Relaxed structures: MoRh

Films of MoRh with (11-20) faces were cut to different thicknesses. Each has the bulk's composition, and bare surfaces. The in-plane lattice was held at the bulk's, and all atoms relaxed.

The (11-20) surface of MoRh (P-6m2), 4.1 Å film, relaxed in PBEsol (VASP):
6
Lattice="4.3896 0 0 0 4.7527 0 0 0 15.7428" pbc="T T F"
Rh 0 0.887 6.576
Mo 2.195 2.235 6.657
Mo 2.195 0.043 7.871
Rh 0 3.22 7.871
Mo 2.195 2.235 9.086
Rh 0 0.887 9.167

The (11-20) surface of MoRh (P-6m2), 5.5 Å film, relaxed in PBEsol (VASP):
8
Lattice="4.3896 0 0 0 4.7527 0 0 0 17.1142" pbc="T T F"
Rh 0 0.858 6.589
Mo 2.195 2.328 6.771
Rh 0 3.175 7.823
Mo 2.195 4.728 7.824
Rh 0 0.799 9.291
Mo 2.195 2.352 9.29
Mo 2.195 4.705 10.343
Rh 0 3.235 10.525

The (11-20) surface of MoRh (P-6m2), 6.9 Å film, relaxed in PBEsol (VASP):
10
Lattice="4.3896 0 0 0 4.7527 0 0 0 18.4856" pbc="T T F"
Rh 0 0.803 6.614
Mo 2.195 2.417 6.642
Mo 2.195 0.013 7.804
Rh 0 3.143 7.829
Rh 0 0.767 9.243
Mo 2.195 2.324 9.243
Mo 2.195 0.013 10.681
Rh 0 3.143 10.657
Mo 2.195 2.417 11.844
Rh 0 0.803 11.872

The (11-20) surface of MoRh (P-6m2), 8.2 Å film, relaxed in PBEsol (VASP):
12
Lattice="4.3896 0 0 0 4.7527 0 0 0 19.857" pbc="T T F"
Rh 0 0.845 6.575
Mo 2.195 2.337 6.685
Mo 2.195 0.035 7.798
Rh 0 3.168 7.855
Rh 0 0.771 9.247
Mo 2.195 2.349 9.255
Rh 0 3.148 10.61
Mo 2.195 4.726 10.602
Rh 0 0.791 12.002
Mo 2.195 2.412 12.059
Mo 2.195 4.713 13.172
Rh 0 3.221 13.282
